Relaxed structures: In2AlGaS6

One point defect at a time was put into In2AlGaS6: Ga-on-In antisite (site 1 of 2); Ga-on-In antisite (site 2 of 2). The perfect cell has 30 atoms. Its lattice was held, and the atoms relaxed.

A neutral Ga-on-In antisite (site 1 of 2) in In2AlGaS6 (R3), 30-atom cell, relaxed in PBE (VASP):
30
Lattice="-3.2041 5.5496 0 3.2041 5.5496 0 0 0 -17.1748" pbc="T T T"
Ga 0 3.7 -16.795
S 0.838 5.696 -15.715
S -1.894 7.525 -15.715
S 1.056 8.977 -15.715
In 0 0 -14.672
Al 0 7.4 -14.033
S -1.261 5.738 -12.84
S 2.07 7.138 -12.84
S -0.808 9.323 -12.84
In 0 3.7 -11.927
Ga 0 0 -10.993
S 0.844 2.012 -9.95
S -1.883 3.813 -9.95
S 1.04 5.274 -9.95
In 0 7.4 -8.916
Al 0 3.7 -8.257
S -0.936 5.625 -7.096
S 2.005 7.476 -7.096
S -1.069 9.098 -7.096
Ga 0 0 -6.12
Ga 0 7.4 -5.387
S 1.348 5.668 -4.325
S -2.174 7.098 -4.325
S 0.825 9.433 -4.325
In 0 3.7 -3.295
Al 0 0 -2.617
S -0.819 1.931 -1.445
S 1.941 3.875 -1.445
S -1.122 5.293 -1.445
In 0 7.4 -0.497

A neutral Ga-on-In antisite (site 2 of 2) in In2AlGaS6 (R3), 30-atom cell, relaxed in PBE (VASP):
30
Lattice="-3.2041 5.5496 0 3.2041 5.5496 0 0 0 -17.1748" pbc="T T T"
Ga 0 3.7 -16.697
S 0.956 5.698 -15.668
S -1.952 7.423 -15.668
S 0.996 9.078 -15.668
Ga 0 0 -14.58
Al 0 7.4 -14.097
S -1.304 5.724 -12.928
S 2.104 7.108 -12.928
S -0.799 9.367 -12.928
In 0 3.7 -11.998
Ga 0 0 -11.062
S 0.847 2.007 -10.023
S -1.889 3.813 -10.023
S 1.043 5.28 -10.023
In 0 7.4 -8.96
Al 0 3.7 -8.338
S -0.812 5.619 -7.143
S 1.948 7.587 -7.143
S -1.136 8.993 -7.143
In 0 0 -6.214
Ga 0 7.4 -5.296
S 1.315 5.674 -4.247
S -2.152 7.124 -4.247
S 0.837 9.401 -4.247
In 0 3.7 -3.208
Al 0 0 -2.553
S -0.817 1.931 -1.379
S 1.94 3.877 -1.379
S -1.124 5.292 -1.379
In 0 7.4 -0.454
